Relaxed structures: SnGe3Si2N8

In SnGe3Si2N8, one Si atom in 4 was replaced by B, Ga or Sb. All runs used one cell of 28 atoms, in which the atoms and the lattice relaxed.

B substituting for Si in SnGe3Si2N8 (R-3m), 1 in 4, spin-polarized, relaxed in r2SCAN:
28
Lattice="-5.7362 0 0 2.8681 -4.9677 0 0 3.3118 9.7027" pbc="T T T"
Si -2.868 -1.656 0.648
N -2.868 -3.321 1.292
N -4.31 -0.823 1.292
N -1.426 -0.823 1.292
N 0 -3.312 1.583
Ge 0 -1.652 2.461
Ge -4.305 0.826 2.461
Ge -1.431 0.826 2.461
N -1.461 -2.468 3.627
N 1.461 -2.468 3.627
N -2.868 -0.031 3.627
N 0 0 3.604
Si -2.868 -1.656 4.276
Sn 0 -3.312 4.85
Si 0 0 5.494
N 0 -1.66 6.128
N -4.299 0.83 6.128
N -1.438 0.83 6.128
N -2.868 -1.656 6.158
Ge -2.868 0.008 7.285
Ge -4.295 2.48 7.285
Ge -1.441 2.48 7.285
N -1.35 -0.78 8.359
N 1.35 -0.78 8.359
N 0 1.559 8.359
N -2.868 1.656 8.441
B 0 0 8.487
Sn -2.868 -1.656 9.69

B substituting for Si in SnGe3Si2N8 (R-3m), 1 in 4, spin-polarized, relaxed in PBEsol:
28
Lattice="-5.7352 0 0 2.8676 -4.9668 0 0 3.3112 9.7259" pbc="T T T"
Si -2.868 -1.656 0.645
N -2.868 -3.321 1.296
N -4.31 -0.823 1.296
N -1.426 -0.823 1.296
N 0 -3.311 1.534
Ge 0 -1.667 2.455
Ge -4.292 0.834 2.455
Ge -1.444 0.834 2.455
N -1.466 -2.465 3.636
N 1.466 -2.465 3.636
N -2.868 -0.037 3.636
N 0 0 3.616
Si -2.868 -1.656 4.31
Sn 0 -3.311 4.86
Si 0 0 5.508
N 0 -1.661 6.147
N -4.297 0.831 6.147
N -1.439 0.831 6.147
N -2.868 -1.656 6.18
Ge -2.868 0.006 7.308
Ge -4.296 2.48 7.308
Ge -1.439 2.48 7.308
N -1.347 -0.778 8.38
N 1.347 -0.778 8.38
N 0 1.556 8.38
B 0 0 8.531
N -2.868 1.656 8.47
Sn -2.868 -1.656 9.711

Ga substituting for Si in SnGe3Si2N8 (R-3m), 1 in 4, spin-polarized, relaxed in r2SCAN:
28
Lattice="-5.8336 0 0 2.9168 -5.052 0 0 3.368 9.587" pbc="T T T"
Si -2.917 -1.684 0.625
N -2.917 -3.368 1.273
N -4.375 -0.842 1.273
N -1.458 -0.842 1.273
N 0 -3.368 1.404
Ge 0 -1.691 2.419
Ge -4.369 0.846 2.419
Ge -1.465 0.846 2.419
N -1.467 -2.521 3.537
N 1.467 -2.521 3.537
N -2.917 -0.01 3.537
N 0 0 3.549
Si -2.917 -1.684 4.173
Sn -2.917 1.684 4.798
Si 0 0 5.444
N -2.917 -1.684 5.975
N 0 -1.685 6.065
N -4.374 0.842 6.065
N -1.459 0.842 6.065
Ge -1.477 -2.515 7.181
Ge 1.477 -2.515 7.181
Ge -2.917 -0.022 7.181
N -1.537 -0.888 8.239
N 1.537 -0.888 8.239
N 0 1.775 8.239
N -2.917 1.684 8.349
Ga 0 0 8.971
Sn -2.917 -1.684 9.581

Ga substituting for Si in SnGe3Si2N8 (R-3m), 1 in 4, spin-polarized, relaxed in PBEsol:
28
Lattice="-5.8416 0 0 2.9208 -5.059 0 0 3.3726 9.5997" pbc="T T T"
Si -2.921 -1.686 0.626
N -2.921 -3.372 1.277
N -4.381 -0.843 1.277
N -1.461 -0.843 1.277
N 0 -3.373 1.402
Ge 0 -1.693 2.42
Ge -4.375 0.847 2.42
Ge -1.466 0.847 2.42
N -1.47 -2.524 3.54
N 1.47 -2.524 3.54
N -2.921 -0.011 3.54
N 0 0 3.556
Si -2.921 -1.686 4.18
Sn -2.921 1.686 4.804
Si 0 0 5.445
N -2.921 -1.686 5.984
N 0 -1.687 6.073
N -4.381 0.843 6.073
N -1.461 0.843 6.073
Ge -1.479 -2.519 7.191
Ge 1.479 -2.519 7.191
Ge -2.921 -0.021 7.191
N -1.537 -0.888 8.251
N 1.537 -0.888 8.251
N 0 1.775 8.251
N -2.921 1.686 8.363
Ga 0 0 8.983
Sn -2.921 -1.686 9.593

Sb substituting for Si in SnGe3Si2N8 (R-3m), 1 in 4, relaxed in r2SCAN:
28
Lattice="-5.8604 0 0 2.9302 -5.0752 0 0 3.3835 9.8027" pbc="T T T"
Sn 0 0 0.006
Si -2.93 -1.692 0.675
N -2.93 -3.391 1.297
N -4.401 -0.842 1.297
N -1.459 -0.842 1.297
N 0 -3.383 1.639
Ge 0 -1.685 2.533
Ge -4.401 0.842 2.533
Ge -1.459 0.842 2.533
N -1.486 -2.525 3.648
N 1.486 -2.525 3.648
N -2.93 -0.025 3.648
N 0 0 3.638
Si -2.93 -1.692 4.282
Sn 0 -3.383 4.889
Si 0 0 5.56
N -2.93 -1.692 6.1
N 0 -1.691 6.179
N -4.396 0.845 6.179
N -1.464 0.845 6.179
Ge -1.477 -2.531 7.274
Ge 1.477 -2.531 7.274
Ge -2.93 -0.014 7.274
N -1.595 -0.921 8.361
N 1.595 -0.921 8.361
N 0 1.841 8.361
N -2.93 1.692 8.492
Sb 0 0 9.178

Sb substituting for Si in SnGe3Si2N8 (R-3m), 1 in 4, relaxed in PBEsol:
28
Lattice="-5.8733 0 0 2.9367 -5.0865 0 0 3.391 9.7361" pbc="T T T"
Sn 0 0 0.024
Si -2.937 -1.695 0.643
N -2.937 -3.394 1.29
N -4.407 -0.846 1.29
N -1.466 -0.846 1.29
N 0 -3.391 1.498
Ge 0 -1.68 2.502
Ge -4.419 0.84 2.502
Ge -1.455 0.84 2.502
N -1.48 -2.537 3.601
N 1.48 -2.537 3.601
N -2.937 -0.013 3.601
N 0 0 3.634
Si -2.937 -1.695 4.24
Sn 0 -3.391 4.859
Si 0 0 5.507
N -2.937 -1.695 6.072
N 0 -1.691 6.145
N -4.409 0.846 6.145
N -1.464 0.846 6.145
Ge -1.474 -2.54 7.235
Ge 1.474 -2.54 7.235
Ge -2.937 -0.006 7.235
N -1.586 -0.916 8.344
N 1.586 -0.916 8.344
N 0 1.831 8.344
N -2.937 1.695 8.46
Sb 0 0 9.15
